Relaxed structures: Li2Al2SiGe3O12

In Li2Al2SiGe3O12, every Al atom was replaced by Sc, Ga or In. Each began in the structure of Li2Al2SiGe3O12, and the atoms and the lattice relaxed within its symmetry.

Li2Ga2SiGe3O12 (P1), held on the lattice of Li2Al2SiGe3O12, relaxed in PBE (VASP):
20
Lattice="1.7326 -4.2861 4.6842 1.7754 4.2324 4.6357 -5.4361 0 0.0001" pbc="T T T"
O -0.423 -0.856 0.951
O -3.159 0.755 1.037
Ge -0.358 -0.724 2.724
Si -3.08 0.854 2.687
O -2.947 2.381 3.185
O -1.898 -0.094 3.33
O 0.944 0.299 3.355
O -0.446 -2.298 3.456
Li -2.221 -1.942 4.607
Ga -2.328 3.437 4.647
Ga 0.352 -3.504 4.688
Li 0.302 1.859 4.751
O -2.808 -0.333 5.883
O -0.071 0.129 5.872
O -1.526 2.32 5.952
O 1.146 -2.559 6.101
Ge 1.124 -0.924 6.627
Ge -1.586 0.717 6.592
O 1.219 -0.796 8.392
O -1.518 0.741 8.365
